Relaxed structures: Nb2Cr3Fe

In Nb2Cr3Fe, one Nb atom in 8 was replaced by Sc, Ta or W. All runs used one cell of 24 atoms, in which the atoms and the lattice relaxed.

Nb2Cr3Fe (R-3m), spin-polarized, relaxed in r2SCAN:
{"group": "R-3m", "cell": {"a": 4.806, "c": 12.363}, "sites": [["Cr", "9d", 0, 0.5, 0.5], ["Fe", "3a", 0, 0, 0], ["Nb", "6c", 0, 0, 0.3771]]}

Sc substituting for Nb in Nb2Cr3Fe (R-3m), 1 in 8, spin-polarized, relaxed in r2SCAN:
{"group": "R3m", "cell": {"a": 9.626, "c": 12.391}, "sites": [["Cr", "9b", 0.0835, 0.1669, 0.1671], ["Cr", "9b", 0.1667, 0.0833, 0.8342], ["Cr", "18c", 0.0008, 0.2517, 0.499], ["Fe", "3a", 0, 0, 0.0006], ["Fe", "9b", 0.0001, 0.5001, 0.9993], ["Nb", "3a", 0, 0, 0.3788], ["Nb", "9b", 0.167, 0.334, 0.9564], ["Nb", "9b", 0.1677, 0.3353, 0.71], ["Sc", "3a", 0, 0, 0.6255]]}

Sc substituting for Nb in Nb2Cr3Fe (R-3m), 1 in 8, spin-polarized, relaxed in PBEsol:
{"group": "R3m", "cell": {"a": 9.543, "c": 12.118}, "sites": [["Cr", "9b", 0.0825, 0.1651, 0.1665], ["Cr", "9b", 0.1681, 0.0841, 0.8341], ["Cr", "18c", 0.0828, 0.4153, 0.1664], ["Fe", "3a", 0, 0, 0.9995], ["Fe", "9b", 0.0003, 0.5001, 0.9999], ["Nb", "3a", 0, 0, 0.3746], ["Nb", "9b", 0.1668, 0.3336, 0.9592], ["Nb", "9b", 0.167, 0.334, 0.7073], ["Sc", "3a", 0, 0, 0.6266]]}

Ta substituting for Nb in Nb2Cr3Fe (R-3m), 1 in 8, spin-polarized, relaxed in r2SCAN:
{"group": "R3m", "cell": {"a": 9.613, "c": 12.348}, "sites": [["Cr", "9b", 0.0833, 0.1667, 0.1667], ["Cr", "9b", 0.1664, 0.0832, 0.8329], ["Cr", "18c", 0.0001, 0.2497, 0.5002], ["Fe", "3a", 0, 0, 0.9997], ["Fe", "9b", 0.167, 0.334, 0.3334], ["Nb", "3a", 0, 0, 0.3775], ["Nb", "9b", 0.1667, 0.3335, 0.9562], ["Nb", "9b", 0.1668, 0.3336, 0.7103], ["Ta", "3a", 0, 0, 0.6231]]}

Ta substituting for Nb in Nb2Cr3Fe (R-3m), 1 in 8, spin-polarized, relaxed in PBEsol:
{"group": "R3m", "cell": {"a": 9.523, "c": 12.112}, "sites": [["Cr", "9b", 0.0834, 0.1668, 0.1669], ["Cr", "9b", 0.1661, 0.0831, 0.8331], ["Cr", "18c", 0.0004, 0.25, 0.5], ["Fe", "3a", 0, 0, 0.0001], ["Fe", "9b", 0.1672, 0.3344, 0.3332], ["Nb", "3a", 0, 0, 0.3755], ["Nb", "9b", 0.1669, 0.3338, 0.9584], ["Nb", "9b", 0.1671, 0.3342, 0.708], ["Ta", "3a", 0, 0, 0.6256]]}

W substituting for Nb in Nb2Cr3Fe (R-3m), 1 in 8, spin-polarized, relaxed in r2SCAN:
{"group": "R3m", "cell": {"a": 9.59, "c": 12.316}, "sites": [["Cr", "9b", 0.0836, 0.1671, 0.1665], ["Cr", "9b", 0.1667, 0.0834, 0.8324], ["Cr", "18c", 0.0001, 0.2485, 0.5009], ["Fe", "3a", 0, 0, 0.9996], ["Fe", "9b", 0.1673, 0.3346, 0.3336], ["Nb", "3a", 0, 0, 0.377], ["Nb", "9b", 0.0005, 0.5002, 0.6229], ["Nb", "9b", 0.0024, 0.5012, 0.3767], ["W", "3a", 0, 0, 0.6219]]}

W substituting for Nb in Nb2Cr3Fe (R-3m), 1 in 8, spin-polarized, relaxed in PBEsol:
{"group": "R3m", "cell": {"a": 9.501, "c": 12.089}, "sites": [["Cr", "9b", 0.0836, 0.1673, 0.1662], ["Cr", "9b", 0.1669, 0.0835, 0.8325], ["Cr", "18c", 0.0852, 0.4184, 0.1675], ["Fe", "3a", 0, 0, 0.9996], ["Fe", "9b", 0.1671, 0.3342, 0.3338], ["Nb", "3a", 0, 0, 0.3747], ["Nb", "9b", 0.0006, 0.5003, 0.6251], ["Nb", "9b", 0.0033, 0.5017, 0.3748], ["W", "3a", 0, 0, 0.6236]]}
